Trigonal Co2NiZn7O10 from first principles

The starting structure is that of CoZn4O5 (P3m1), with the Zn on one of its sites replaced by Ni.

Method
VASP relaxed the atoms and the lattice in PBE+U, with PBE PAW potentials (O, Co, Ni_pv, Zn), a 520 eV cutoff, Gaussian smearing of 0.05 eV, U = 3.32 eV on Co d, U = 6.2 eV on Ni d and 8×8×1 k-points along the computed cell's own vectors. r2SCAN was run once at that geometry, with no U, from the same starting spins. The spins are collinear and spin–orbit coupling is left out, so no moment has an orbital part. An atom's moment is the part within a sphere round it, so the atoms' moments needn't add up to the cell's. In a test, such moments on V to Ni lay typically 0.2 to 0.4 μB from measured ordered moments. In a test, a search of spin orders like the one below ended with antiparallel spins for three in four known antiferromagnets, and with parallel ones for seven in eight ferromagnets.

Computing times, on virtual CPUs of a shared server
Method | k-points | Work | Runs | Total CPU time
PBE+U (VASP) | 8×8×1 | 1 cell of 20 atoms, relaxed | 9 | 3.8 h
r2SCAN (VASP) | 8×8×1 | 1 cell of 20 atoms, fixed geometry | 1 | 95 min
A total includes any relaxation, mostly from another method's geometry, and further runs for band edges, spin states, other properties or references, whose cells and meshes can differ.

The PBE+U formation energy is against the pure elements, each relaxed by the same method but with no U on Co or Ni. It includes the fitted corrections of Wang et al. (2021) that the Materials Project uses: −0.687 eV for each O, −1.638 eV for each Co and −2.541 eV for each Ni. In a test on known compounds, such values lay typically 0.05 eV per atom from measured enthalpies, and over 0.18 in one case of ten. It doesn't show whether the crystal is stable against other compounds.

Structure
The crystal is trigonal, P3m1 (No. 156), with a = 3.274 Å, c = 26.652 Å. These and the sites are of the conventional cell, and the computed one has 20 atoms.

Element | Site | Position | Spin moment in PBE+U (μB) | Spin moment in r2SCAN (μB)
O | 1a | 0, 0, 0.0216 | −0.11 | −0.11
O | 1a | 0, 0, 0.2237 | 0.00 | 0.00
O | 1a | 0, 0, 0.4234 | 0.00 | 0.00
O | 1a | 0, 0, 0.6232 | 0.00 | 0.00
O | 1a | 0, 0, 0.8224 | 0.12 | 0.17
O | 1b | 1/3, 2/3, 0.1239 | 0.08 | 0.24
O | 1b | 1/3, 2/3, 0.3235 | 0.00 | 0.00
O | 1b | 1/3, 2/3, 0.5233 | 0.00 | 0.00
O | 1b | 1/3, 2/3, 0.7231 | 0.04 | 0.05
O | 1b | 1/3, 2/3, 0.9223 | −0.04 | −0.05
Co | 1b | 1/3, 2/3, 0.7981 | 2.70 | 2.64
Co | 1b | 1/3, 2/3, 0.9971 | −2.68 | −2.60
Ni | 1a | 0, 0, 0.0977 | 1.81 | 1.60
Zn | 1a | 0, 0, 0.2988 | 0.00 | 0.00
Zn | 1a | 0, 0, 0.4986 | 0.00 | 0.00
Zn | 1a | 0, 0, 0.6984 | 0.01 | 0.01
Zn | 1a | 0, 0, 0.8974 | 0.00 | 0.00
Zn | 1b | 1/3, 2/3, 0.1990 | 0.00 | 0.01
Zn | 1b | 1/3, 2/3, 0.3987 | 0.00 | 0.00
Zn | 1b | 1/3, 2/3, 0.5985 | 0.00 | 0.00

Results
Property | Method and value
Net spin moment of the 20-atom cell | PBE+U gives 2.00 μB, r2SCAN gives 2.03 μB
Formation energy | PBE+U gives −1.598 eV/atom
Volume | PBE+U gives 12.37 Å³ per atom

In PBE+U the state given has antiparallel spins that don't cancel, and a gap at the computed k-points. Its spins started with sizes of 4 μB on Co and 3 μB on Ni. The crystal was first relaxed from a start with parallel spins, and two other patterns of signs were then tried at that geometry. The lower lay 12 meV per atom of Co or Ni below the first state, so it was relaxed in its turn and is the one given. The first had parallel spins, with a net moment of 8.00 μB for this cell. An order that wasn't tried may lie lower. The relaxation kept the symmetry of the atoms and their starting spins. Any distortions of under 0.02 Å were then averaged out.